Relaxed structures: Hf4SnC2As

In Hf4SnC2As, every Sn atom was replaced by Al, In or Sb. Each began in the structure of Hf4SnC2As, and the atoms and the lattice relaxed within its symmetry.

Hf4SnC2As (P-6m2), relaxed in r2SCAN-L (VASP):
{"group": "P-6m2", "cell": {"a": 3.388, "c": 13.374}, "sites": [["As", "1b", 0, 0, 0.5], ["C", "2h", "1/3", "2/3", 0.2672], ["Hf", "2g", 0, 0, 0.177], ["Hf", "2i", "2/3", "1/3", 0.3594], ["Sn", "1e", "2/3", "1/3", 0]]}

Hf4AlC2As (P-6m2), relaxed in r2SCAN-L (VASP):
{"group": "P-6m2", "cell": {"a": 3.346, "c": 13.344}, "sites": [["Al", "1e", "2/3", "1/3", 0], ["As", "1b", 0, 0, 0.5], ["C", "2h", "1/3", "2/3", 0.2638], ["Hf", "2g", 0, 0, 0.1704], ["Hf", "2i", "2/3", "1/3", 0.3563]]}

Hf4InC2As (P-6m2), relaxed in LDA (VASP):
{"group": "P-6m2", "cell": {"a": 3.307, "c": 13.52}, "sites": [["As", "1b", 0, 0, 0.5], ["C", "2h", "1/3", "2/3", 0.2669], ["Hf", "2g", 0, 0, 0.1792], ["Hf", "2i", "2/3", "1/3", 0.3581], ["In", "1e", "2/3", "1/3", 0]]}

Hf4SbC2As (P-6m2), relaxed in LDA (VASP):
{"group": "P-6m2", "cell": {"a": 3.351, "c": 13.042}, "sites": [["As", "1b", 0, 0, 0.5], ["C", "2h", "1/3", "2/3", 0.2627], ["Hf", "2g", 0, 0, 0.1718], ["Hf", "2i", "2/3", "1/3", 0.3559], ["Sb", "1e", "2/3", "1/3", 0]]}

Hf4SbC2As (P-6m2), relaxed in r2SCAN-L (VASP):
{"group": "P-6m2", "cell": {"a": 3.423, "c": 13.078}, "sites": [["As", "1b", 0, 0, 0.5], ["C", "2h", "1/3", "2/3", 0.2629], ["Hf", "2g", 0, 0, 0.1716], ["Hf", "2i", "2/3", "1/3", 0.3567], ["Sb", "1e", "2/3", "1/3", 0]]}

Hf4AlC2As (P-6m2), held on the lattice of Hf4SnC2As, relaxed in r2SCAN-L (VASP):
{"group": "P-6m2", "cell": {"a": 3.388, "c": 13.373}, "sites": [["Al", "1e", "2/3", "1/3", 0], ["As", "1b", 0, 0, 0.5], ["C", "2h", "1/3", "2/3", 0.2647], ["Hf", "2g", 0, 0, 0.1718], ["Hf", "2i", "2/3", "1/3", 0.3571]]}
